Tetragonal HfCuGa2 from first principles

HfCuGa2 was built from TaCuGa2 (P4/mmm) by replacing Ta by Hf.

Structure relaxed by r2SCAN in our DFT code. Relaxed separately: the hybrid HSE06 (our DFT code).

Computing times, on virtual CPUs of a shared AMD EPYC server
Method | k-points | One run
r2SCAN (our DFT code) | 10×10×10 | 34 s on 1 CPU
r2SCAN+D3(BJ)-ATM (our DFT code) | 10×10×10 | 32 s on 1 CPU
r2SCAN-L (VASP) | 10×10×10 | not given
HSE06 (our DFT code) | 8×8×8 | 55 s on 4 CPUs
One run is the wall time to compute the 4-atom cell from scratch, at fixed geometry with those k-points, plus any analysis of its bands, orbitals and charges, which differs between methods.

The plasma energy is the unscreened one, from the bands' slopes on the Fermi surface, which was sampled on a fine grid of its own, and not on the k-mesh. It is not the plasmon's energy, which is shifted by transitions between bands. Among metals that have been measured, Drude fits to optical data mostly come within 10% of such values for simple and noble metals. They are up to about 40% lower for transition metals and their compounds, and lower still for strongly correlated ones. The mean over directions is a root mean square. Spin-orbit coupling can matter with Hf: in tests on metals with 5d elements, it lowered the plasma energy by 5% typically and 17% at most. The resistivity is only the part that phonons cause in a perfect, ordered crystal, by the Boltzmann equation with harmonic phonons and no thermal expansion. In tests, half of 74 compounds measured 1.1 to 2 times r2SCAN's value, or 1.2 to 2.1 times PBEsol's, in part from their defects. A quarter measured more, carbides often several times as much, and a few about a third less than was computed. Spin-orbit coupling is left out, and can matter with Hf: in tests with Ta, W, Re, Ir and Pt, leaving it out put the resistivity 4 to 36% low. The mean over directions is the inverse of the mean conductivity, and is near a polycrystal's value. HSE06 tends to make a metal's bands too wide and its moments too large, so a GGA is often nearer to measurement.

Property | r2SCAN | HSE06
Formation energy (eV/atom) | −0.398 | −0.419
Volume per atom (Å³) | 15.62 | 15.94
Resistivity from phonons at 300 K (mean over directions), in μΩ cm | 14.3 | n/a
Drude plasma energy (mean over directions), in eV | 5.38 | n/a

It has no band gap in r2SCAN. It has none in HSE06 either. Local-orbital BLYP in the program SIESTA disagrees on the formation energy, giving −0.244 eV/atom.

At 0 K, r2SCAN finds no imaginary vibration in a supercell of 144 atoms.

data_HfCuGa2
_symmetry_space_group_name_H-M 'P4/mmm'
_symmetry_Int_Tables_number 123
_cell_length_a 3.993
_cell_length_b 3.993
_cell_length_c 3.919
_cell_angle_alpha 90
_cell_angle_beta 90
_cell_angle_gamma 90
loop_
_atom_site_label
_atom_site_fract_x
_atom_site_fract_y
_atom_site_fract_z
Cu1 0.5 0.5 0
Ga1 0 0.5 0.5
Hf1 0 0 0